Relaxed structures: SiO2

In SiO2, one Si atom in 9 was replaced by B or Ga. All runs used one cell of 27 atoms, in which the atoms and the lattice relaxed.

B substituting for Si in SiO2 (P3121), 1 in 9, spin-polarized, relaxed in PBEsol (VASP):
27
Lattice="2.4808 -4.2092 5.3768 2.4738 4.1864 5.362 -4.9606 -0.0053 5.3721" pbc="T T T"
Si 1.204 1.905 3.557
O 1.74 0.54 4.241
O -1.617 -1.106 4.75
B -2.391 -0.034 5.355
O -1.48 1.021 5.813
O 1.045 -3.062 6
O -3.169 -0.496 6.51
O 1.678 -0.586 6.635
Si -1.353 2.124 7.003
Si 1.177 -2.011 7.224
O -2.756 2.394 7.759
O 2.228 2.656 7.844
O -0.247 -1.807 7.959
O -0.236 1.666 8.093
O 2.227 -2.596 8.304
O -2.753 -2.396 8.376
Si 1.127 2.055 8.892
Si -1.299 -2.288 9.091
O 1.706 0.657 9.486
O -0.845 -3.724 9.721
O 3.59 -1.133 10.054
O -1.344 -1.184 10.279
Si 2.601 -0.004 10.66
Si -2.315 -0.013 10.84
O -1.397 1.173 11.437
O 1.595 -0.665 11.746
Si -1.274 2.334 12.564

Ga substituting for Si in SiO2 (P3121), 1 in 9, spin-polarized, relaxed in PBEsol (VASP):
27
Lattice="2.4521 -4.3959 5.4716 2.4737 4.3988 5.4643 -4.9962 -0.0171 5.4999" pbc="T T T"
Si 1.145 2.118 3.656
O 1.659 0.704 4.264
O -1.22 -1.313 4.901
O 1.041 3.196 4.87
Ga -2.321 -0.021 5.522
O 1.046 -3.265 6.134
O -1.29 1.26 6.275
O 1.668 -0.713 6.505
O -3.55 -0.691 6.683
Si 1.14 -2.062 7.225
Si -1.324 2.39 7.423
O -0.315 -1.747 7.877
O 2.098 2.338 7.944
O -2.799 -2.533 8.406
O 2.158 -2.5 8.416
O -0.376 1.871 8.649
Si -1.326 -2.271 9.041
Si 1.153 1.969 9.212
O -0.815 -3.675 9.634
O 1.593 0.53 9.835
O -1.436 -1.114 10.18
Si -2.397 -0.016 10.886
Si 2.571 -0.042 11.006
O -1.455 1.098 11.603
O 1.68 -0.623 12.237
Si -1.436 2.257 12.746
O -0.353 -1.741 13.508
